Relaxed structures: Ta2Mo2C3

Films of Ta2Mo2C3 with (010) faces were cut to different thicknesses. Each has the bulk's composition, and bare surfaces. Indices refer to the conventional cell of the ordered crystal (C2/m). The in-plane lattice was held at the bulk's, and all atoms relaxed.

Ta2Mo2C3 (C2/m), relaxed in r2SCAN+D3(BJ):
{"group": "C2/m", "cell": {"a": 10.237, "b": 3.083, "c": 5.33, "beta": 101.55}, "sites": [["C", "2a", 0, 0, 0], ["C", "4i", 0.248, 0.5, 0.244], ["Mo", "4i", 0.1359, 0, 0.369], ["Ta", "4i", 0.1224, 0.5, 0.87]]}

The (010) surface of Ta2Mo2C3 (C2/m), 4.6 Å film, relaxed in r2SCAN:
21
Lattice="5.3559 0.0032 0 -2.0974 10.0619 0 0 0 16.0826" pbc="T T F"
C -1.049 5.031 6.408
C 1.102 2.476 6.502
C 2.156 7.589 6.502
Ta 4.771 1.377 6.56
Ta -1.513 8.689 6.56
Mo 2.857 3.636 6.654
Mo 0.401 6.43 6.654
C 0 0 8.041
Mo 1.863 1.26 8.041
C 3.765 2.477 8.041
Ta 0.195 3.963 8.041
Ta 3.064 6.102 8.041
C -0.507 7.588 8.041
Mo 1.395 8.805 8.041
Mo 2.857 3.636 9.429
Mo 0.401 6.43 9.429
Ta 4.771 1.377 9.523
Ta -1.513 8.689 9.523
C 1.102 2.476 9.581
C 2.156 7.589 9.581
C -1.049 5.031 9.674

The (010) surface of Ta2Mo2C3 (C2/m), 4.6 Å film, relaxed in PBEsol:
21
Lattice="5.3193 0.0001 0 -2.089 10.0127 0 0 0 16.0826" pbc="T T F"
C -1.045 5.006 6.442
C 1.021 2.451 6.504
C 2.21 7.562 6.504
Ta 4.657 1.339 6.574
Ta -1.427 8.673 6.574
Mo 2.733 3.679 6.697
Mo 0.497 6.334 6.697
C 0 0 8.041
Mo 1.806 1.276 8.041
C 3.666 2.459 8.041
Ta 0.085 3.88 8.041
Ta 3.145 6.132 8.041
C -0.436 7.554 8.041
Mo 1.425 8.737 8.041
Mo 2.733 3.679 9.386
Mo 0.497 6.334 9.386
Ta 4.657 1.339 9.509
Ta -1.427 8.673 9.509
C 1.021 2.451 9.578
C -1.044 5.006 9.641
C 2.21 7.562 9.578

The (010) surface of Ta2Mo2C3 (C2/m), 4.6 Å film, relaxed in r2SCAN+D3(BJ):
21
Lattice="5.3321 0.0115 0 -2.0726 10.0229 0 0 0 16.0826" pbc="T T F"
C -1.036 5.011 6.402
C 1.092 2.462 6.5
C 2.168 7.572 6.5
Ta 4.736 1.375 6.557
Ta -1.477 8.659 6.557
Mo 2.836 3.636 6.652
Mo 0.423 6.398 6.652
C 0 0 8.041
Mo 1.852 1.253 8.041
C 3.74 2.478 8.041
Ta 0.192 3.945 8.041
Ta 3.067 6.09 8.041
C -0.481 7.556 8.041
Mo 1.408 8.782 8.041
Mo 2.836 3.636 9.431
Mo 0.423 6.398 9.431
Ta 4.736 1.375 9.526
Ta -1.477 8.659 9.526
C 1.092 2.462 9.583
C 2.168 7.572 9.583
C -1.036 5.011 9.68

The (010) surface of Ta2Mo2C3 (C2/m), 6.2 Å film, relaxed in r2SCAN:
28
Lattice="5.3559 0.0032 0 -2.0974 10.0619 0 0 0 17.6236" pbc="T T F"
C -1.049 5.031 6.448
Ta 4.639 1.353 6.533
C 0.913 2.534 6.529
C 2.345 7.531 6.529
Ta -1.381 8.712 6.533
Mo 2.674 3.743 6.689
Mo 0.584 6.322 6.689
C 0 0 7.941
C 3.552 2.514 7.996
Ta -0.053 3.834 8.041
Ta 3.311 6.232 8.041
C -0.294 7.551 7.996
Mo 1.76 1.311 8.072
Mo 1.498 8.754 8.072
Ta 4.36 1.201 9.583
C 0.755 2.52 9.627
Mo 2.547 3.723 9.552
Mo 0.711 6.342 9.552
C 2.503 7.545 9.627
Ta -1.101 8.864 9.583
C -1.049 5.031 9.683
Mo 1.633 1.291 10.935
Mo 1.626 8.774 10.935
C 3.394 2.5 11.094
Ta -0.332 3.681 11.09
Ta 3.591 6.384 11.09
C -0.135 7.565 11.094
C 0 0 11.175

The (010) surface of Ta2Mo2C3 (C2/m), 6.2 Å film, relaxed in PBEsol:
28
Lattice="5.3193 0.0001 0 -2.089 10.0127 0 0 0 17.6236" pbc="T T F"
C 0.882 2.518 6.528
C -1.045 5.006 6.456
C 2.348 7.495 6.528
Ta 4.558 1.333 6.562
Ta -1.328 8.679 6.562
Mo 2.629 3.737 6.699
Mo 0.601 6.275 6.699
C 0 0 7.961
C 3.513 2.509 8.011
Ta -0.063 3.817 8.043
Ta 3.293 6.196 8.043
C -0.283 7.503 8.011
Mo 1.728 1.32 8.055
Mo 1.502 8.693 8.055
Ta 4.338 1.19 9.581
C 0.761 2.497 9.612
Mo 2.547 3.687 9.568
Mo 0.683 6.326 9.568
C 2.469 7.516 9.612
Ta -1.107 8.823 9.581
C -1.045 5.006 9.663
Mo 1.646 1.269 10.924
Mo 1.585 8.744 10.924
C 3.392 2.488 11.095
Ta -0.284 3.673 11.062
Ta 3.514 6.34 11.062
C -0.162 7.525 11.095
C 0 0 11.167

The (010) surface of Ta2Mo2C3 (C2/m), 6.2 Å film, relaxed in r2SCAN+D3(BJ):
28
Lattice="5.3321 0.0115 0 -2.0726 10.0229 0 0 0 17.6236" pbc="T T F"
C -1.036 5.011 6.442
Ta 4.615 1.353 6.527
C 0.913 2.519 6.523
C 2.346 7.516 6.523
Ta -1.355 8.681 6.527
Mo 2.663 3.736 6.685
Mo 0.596 6.299 6.685
C 0 0 7.942
C 3.538 2.514 7.998
Ta -0.045 3.819 8.042
Ta 3.304 6.216 8.042
C -0.279 7.521 7.998
Mo 1.757 1.302 8.076
Mo 1.503 8.732 8.076
Mo 2.539 3.721 9.547
Mo 0.72 6.314 9.547
Ta 4.34 1.204 9.581
C 0.758 2.509 9.626
C 2.502 7.525 9.626
Ta -1.081 8.83 9.581
C -1.036 5.011 9.681
Mo 1.633 1.287 10.938
Mo 1.627 8.747 10.938
C 3.382 2.504 11.101
Ta -0.319 3.67 11.097
Ta 3.579 6.365 11.097
C -0.123 7.53 11.101
C 0 0 11.182

The (010) surface of Ta2Mo2C3 (C2/m), 7.7 Å film, relaxed in r2SCAN:
35
Lattice="5.3559 0.0032 0 -2.0974 10.0619 0 0 0 19.1646" pbc="T T F"
C -1.049 5.031 6.414
Ta 4.678 1.357 6.541
C 0.965 2.514 6.497
C 2.293 7.551 6.497
Ta -1.419 8.708 6.541
Mo 2.735 3.721 6.679
Mo 0.523 6.344 6.679
C 0 0 7.979
Mo 1.82 1.31 8.029
C 3.659 2.5 8
Ta 0.036 3.866 8.014
Ta 3.223 6.199 8.014
C -0.4 7.565 8
Mo 1.439 8.756 8.029
Ta 4.498 1.221 9.582
C 0.924 2.456 9.582
Mo 2.747 3.589 9.582
C -1.049 5.031 9.582
Mo 0.512 6.476 9.582
C 2.334 7.609 9.582
Ta -1.24 8.844 9.582
Mo 1.82 1.31 11.135
Mo 1.439 8.756 11.135
C 0 0 11.186
C 3.659 2.5 11.165
Ta 0.036 3.866 11.15
Ta 3.223 6.199 11.15
C -0.4 7.565 11.165
Mo 2.735 3.721 12.486
Mo 0.523 6.344 12.486
Ta 4.678 1.357 12.623
Ta -1.419 8.708 12.623
C 0.965 2.514 12.668
C 2.293 7.551 12.668
C -1.049 5.031 12.75

The (010) surface of Ta2Mo2C3 (C2/m), 7.7 Å film, relaxed in PBEsol:
35
Lattice="5.3193 0.0001 0 -2.089 10.0127 0 0 0 19.1646" pbc="T T F"
C -1.045 5.006 6.433
C 0.936 2.501 6.504
C 2.294 7.512 6.504
Ta 4.603 1.339 6.561
Ta -1.373 8.673 6.561
Mo 2.683 3.719 6.702
Mo 0.547 6.294 6.702
C 0 0 7.987
Mo 1.783 1.305 8.034
C 3.604 2.485 8.009
Ta 0.013 3.836 8.032
Ta 3.217 6.177 8.032
C -0.374 7.527 8.01
Mo 1.447 8.707 8.034
Ta 4.452 1.209 9.582
C 0.902 2.441 9.582
Mo 2.709 3.577 9.582
C -1.045 5.006 9.582
Mo 0.522 6.436 9.582
C 2.328 7.571 9.582
Ta -1.222 8.803 9.582
Mo 1.783 1.305 11.131
Ta 0.014 3.836 11.132
Ta 3.217 6.177 11.132
Mo 1.447 8.707 11.131
C 0 0 11.178
C 3.604 2.485 11.155
C -0.374 7.527 11.155
Mo 2.683 3.719 12.462
Mo 0.547 6.294 12.462
Ta 4.603 1.339 12.604
Ta -1.373 8.673 12.604
C 0.936 2.501 12.66
C -1.044 5.006 12.731
C 2.294 7.512 12.66

The (010) surface of Ta2Mo2C3 (C2/m), 7.7 Å film, relaxed in r2SCAN+D3(BJ):
35
Lattice="5.3321 0.0115 0 -2.0726 10.0229 0 0 0 19.1646" pbc="T T F"
C -1.036 5.011 6.41
Ta 4.651 1.358 6.539
C 0.964 2.501 6.492
C 2.296 7.533 6.492
Ta -1.391 8.676 6.539
Mo 2.722 3.716 6.679
Mo 0.538 6.318 6.679
C 0 0 7.98
Mo 1.812 1.301 8.033
C 3.64 2.501 8.002
Ta 0.041 3.852 8.016
Ta 3.219 6.183 8.016
C -0.381 7.534 8.002
Mo 1.447 8.734 8.033
Ta 4.471 1.222 9.582
C 0.92 2.444 9.582
Mo 2.728 3.59 9.582
C -1.036 5.011 9.582
Mo 0.531 6.444 9.582
C 2.34 7.59 9.582
Ta -1.212 8.813 9.582
Mo 1.812 1.301 11.132
Ta 0.041 3.852 11.148
Ta 3.219 6.183 11.148
Mo 1.447 8.734 11.132
C 0 0 11.184
C 3.64 2.501 11.162
C -0.381 7.534 11.162
Mo 2.722 3.716 12.486
Mo 0.538 6.318 12.486
Ta 4.651 1.358 12.625
Ta -1.391 8.676 12.625
C 0.964 2.501 12.673
C 2.296 7.533 12.673
C -1.036 5.011 12.755
